Relaxed structures: CaTiO3

The crystal structure of CaTiO3 was changed from P4mm to Amm2, Pm-3m or R3m. The composition was held, and the atoms and the lattice relaxed within each structure's symmetry.

CaTiO3 (P4mm), unstable to distortion according to a learned potential, relaxed in r2SCAN (our DFT code):
{"group": "P4mm", "cell": {"a": 3.818, "c": 4.029}, "sites": [["Ca", "1b", 0.5, 0.5, 0.655], ["O", "1a", 0, 0, 0.5462], ["O", "2c", 0, 0.5, 0.0288], ["Ti", "1a", 0, 0, 0.1012]]}

CaTiO3 (P4mm), unstable to distortion according to a learned potential, relaxed in AM05 (SIESTA):
{"group": "P4mm", "cell": {"a": 3.82, "c": 3.969}, "sites": [["Ca", "1b", 0.5, 0.5, 0.6425], ["O", "1a", 0, 0, 0.5526], ["O", "2c", 0, 0.5, 0.0335], ["Ti", "1a", 0, 0, 0.0979]]}

CaTiO3 (Amm2), unstable to distortion according to a learned potential, relaxed in r2SCAN (our DFT code):
{"group": "Amm2", "cell": {"a": 3.835, "b": 5.448, "c": 5.551}, "sites": [["Ca", "2a", 0, 0, 0.0408], ["O", "2a", 0, 0, 0.4736], ["O", "4e", 0.5, 0.2435, 0.2273], ["Ti", "2b", 0.5, 0, 0.511]]}

CaTiO3 (R3m), unstable to distortion according to a learned potential, relaxed in r2SCAN (our DFT code):
{"group": "R3m", "cell": {"a": 5.443, "c": 6.763}, "sites": [["Ca", "3a", 0, 0, 0.0275], ["O", "9b", 0.0059, 0.5029, 0.9793], ["Ti", "3a", 0, 0, 0.5056]]}

CaTiO3 (R3m), unstable to distortion according to a learned potential, relaxed in AM05 (SIESTA):
{"group": "R3m", "cell": {"a": 5.434, "c": 6.735}, "sites": [["Ca", "3a", 0, 0, 0.0236], ["O", "9b", 0.0063, 0.5031, 0.9805], ["Ti", "3a", 0, 0, 0.5059]]}
